ZrIr2Co (P4/mmm)

The starting structure is a calculated one from the Alexandria database (agm002264329).

Structure relaxed by r2SCAN in our DFT code. Relaxed separately: the hybrid HSE06 (our DFT code), PBEsol (Quantum ESPRESSO) and the hybrid HISS+SOC (our DFT code).

Computing times, on virtual CPUs of a shared AMD EPYC server
Method | k-points | One run
r2SCAN (our DFT code) | 9×9×9 | 26 s on 1 CPU
r2SCAN (VASP) | 9×9×9 | not given
PBEsol (Quantum ESPRESSO) | 9×9×9 | not given
r2SCAN (our DFT code, second run) | 9×9×9 | 16 s on 1 CPU
mBEEF (VASP) | 9×9×9 | not given
HSE06 (our DFT code) | 7×7×7 | 29 s on 2 CPUs
HISS+SOC (our DFT code) | 7×7×7 | 2 min on 8 CPUs
PBEsol+DMFT (w2dynamics) | 12×12×12 | not given
One run is the wall time to compute the 4-atom cell from scratch, at fixed geometry with those k-points, plus any analysis of its bands, orbitals and charges, which differs between methods. DMFT's k-points and times are for primitive cells, which can have fewer atoms, and one run covers its bands and all the iterations of its loop.

The properties listed below are for a state with no moment on Co. The Fermi velocity is from interpolated bands, which at times puts it 10 to 20% too low. HSE06 tends to make a metal's bands too wide and its moments too large, so a GGA is often nearer to measurement. HISS+SOC tends to make a metal's bands too wide and its moments too large, so a GGA is often nearer to measurement. HISS is a doubly range-separated hybrid on PBE, with exact exchange only at middle range. The density of states is a broadened average over interpolated bands, and can be 20% or more from the value at the Fermi level itself. A review of the runs doubts the density of states from PBEsol (Quantum ESPRESSO), as the average over energy may be far from the value at the Fermi level itself, and can even change the other way.

Property | r2SCAN | HSE06 | PBEsol | HISS+SOC
Formation energy (eV/atom) | −0.532 | −0.496 | −0.540 | n/a
Volume per atom (Å³) | 14.61 | 14.43 | 14.34 | 14.57
Bulk modulus (GPa) | n/a | 266 | n/a | 223
Density of states at E_F (states/eV per atom) | 0.80 | 0.46 | 0.91 | 0.44
Shear modulus (GPa) | n/a | 155 | n/a | 133
Debye temperature from elasticity (K) | n/a | 432 | n/a | 400
Highest phonon at Γ (cm⁻¹) | n/a | 229 | n/a | 236
Mean Fermi velocity (10⁵ m/s) | 4.2 | 6.0 | 4.0 | 5.7

It has no band gap in r2SCAN, and the states at the Fermi level are mainly Ir d and Co d. It has none in HSE06 or HISS+SOC either. Dynamical mean-field theory (PBEsol+DMFT in w2dynamics; U = 7.3 eV and J = 0.88 eV on Co d) describes the paramagnet at 600 K. Such results depend on U and J. The paramagnet is a Fermi liquid. It has a mass enhancement of 1.4 and no large unscreened d moment.

At 0 K, HSE06 finds no imaginary vibration at the zone centre.

The crystal is tetragonal (P4/mmm). Its primitive cell in JSON:
{"lattice_angstrom": [[0.0, 0.0, 3.8968], [-3.8968, 0.0, 0.0], [0.0, -3.8476, 0.0]], "species": ["Co", "Zr", "Ir", "Ir"], "fractional": [[0.5, 0.5, 0.0], [0.0, 0.0, 0.0], [0.0, 0.5, 0.5], [0.5, 0.0, 0.5]]}